Trigonal V2CAs2 from first principles

The starting structure is a calculated one, made by putting other elements into a structure from the Materials Project or the Crystallography Open Database and relaxing it with the learned potential PET-OMat.

How was it computed?
The geometry is from r2SCAN+D3(BJ) (our DFT code, 500 eV cutoff) under symmetry constraints. Single-point runs followed with the hybrid HSE06+D3(BJ) (our DFT code) and the hybrid HSE12s (our DFT code). Values from rVV10 (Quantum ESPRESSO) follow a separate relaxation.

Computing times, on virtual CPUs of a shared AMD EPYC server
Method | k-points | One run
r2SCAN+D3(BJ) (our DFT code) | 15×15×15 | 87 s on 1 CPU
r2SCAN+D3(BJ) (VASP) | 15×15×15 | not given
rVV10 (Quantum ESPRESSO) | 15×15×15 | not given
r2SCAN+rVV10 (VASP) | 15×15×15 | not given
mBEEF (VASP) | 15×15×15 | not given
HSE06+D3(BJ) (our DFT code) | 14×14×14 | 37 s on 16 CPUs
HSE12s (our DFT code) | 14×14×14 | 52 s on 16 CPUs
PBEsol+DMFT (w2dynamics) | 14×14×14 | not given
One run is the wall time to compute the 5-atom cell from scratch, at fixed geometry with those k-points, plus any analysis of its bands, orbitals and charges, which differs between methods. DMFT's k-points and times are for primitive cells, which can have fewer atoms, and one run covers its bands and all the iterations of its loop.

The formation energy's elemental references include diamond-cubic C. HSE06+D3(BJ) tends to make a metal's bands too wide and its moments too large, so a GGA is often nearer to measurement. HSE12s tends to make a metal's bands too wide and its moments too large, so a GGA is often nearer to measurement. HSE12s is a refit of the screened hybrid HSE06, with more exact exchange of half the range. The density of states is a broadened average over interpolated bands, and can be 20% or more from the value at the Fermi level itself. The k-mesh alone can make changes of about 3% in the density of states, so its trend here is hardly resolved.

Where are the atoms?
{"space_group": "R-3m (No. 166, hexagonal axes)", "abc_angstrom": [2.966, 2.966, 28.661], "angles": [90, 90, 120], "sites": [["C", "3a", 0, 0, 0], ["V", "6c", 0, 0, 0.3714], ["As", "6c", 0, 0, 0.2279]]}

What does the calculation predict?
Formation energy (eV/atom): r2SCAN+D3(BJ) gives −0.436, rVV10 gives −0.328
Volume per atom (Å³): r2SCAN+D3(BJ) gives 14.55, rVV10 gives 15.31
Density of states at E_F (states/eV per atom): r2SCAN+D3(BJ) gives 0.65, HSE06+D3(BJ) gives 0.38, rVV10 gives 0.73, HSE12s gives 0.42

It has no band gap in r2SCAN+D3(BJ), and the states at the Fermi level are mainly V d. It has none in HSE06+D3(BJ) or HSE12s either. Dynamical mean-field theory (PBEsol+DMFT in w2dynamics; U = 4.9 eV and J = 0.64 eV on V d; a static U of 2 eV on As p) describes the paramagnet at 600 K. Such results depend on U and J, and some true Mott insulators stay metals. The paramagnet is a Fermi liquid. It has a mass enhancement of 1.2 and no large unscreened d moment.